Relaxed structures: Al2PSb

The P and Sb atoms of Al2PSb were arranged in different patterns on the sites that they share. All patterns used one cell of 16 atoms with 8 of these sites, and the atoms and the lattice relaxed.

Al2PSb (P-4m2), Pm order with 67% unlike pairs, relaxed in PBEsol (VASP):
{"group": "P-4m2", "cell": {"a": 4.105, "c": 5.828}, "sites": [["Al", "2g", 0, 0.5, 0.2213], ["P", "1b", 0.5, 0.5, 0], ["Sb", "1d", 0, 0, 0.5]]}

Al2PSb (Ima2), relaxed in PBEsol (VASP):
{"group": "Ima2", "cell": {"a": 8.218, "b": 8.238, "c": 11.626}, "sites": [["Al", "4b", 0.25, 0.511, 0.7424], ["Al", "4b", 0.25, 0.5183, 0.2588], ["Al", "8c", 0.0138, 0.7338, 0.4998], ["P", "4a", 0, 0, 0.1252], ["P", "4b", 0.25, 0.746, 0.8759], ["Sb", "4a", 0, 0, 0.6235], ["Sb", "4b", 0.25, 0.2499, 0.8746]]}

Al2PSb (R3m), Pm order with 50% unlike pairs, relaxed in PBEsol (VASP):
{"group": "R3m", "cell": {"a": 4.105, "c": 20.244}, "sites": [["Al", "3a", 0, 0, 0.5085], ["Al", "3a", 0, 0, 0.9923], ["P", "3a", 0, 0, 0.6257], ["Sb", "3a", 0, 0, 0.1235]]}
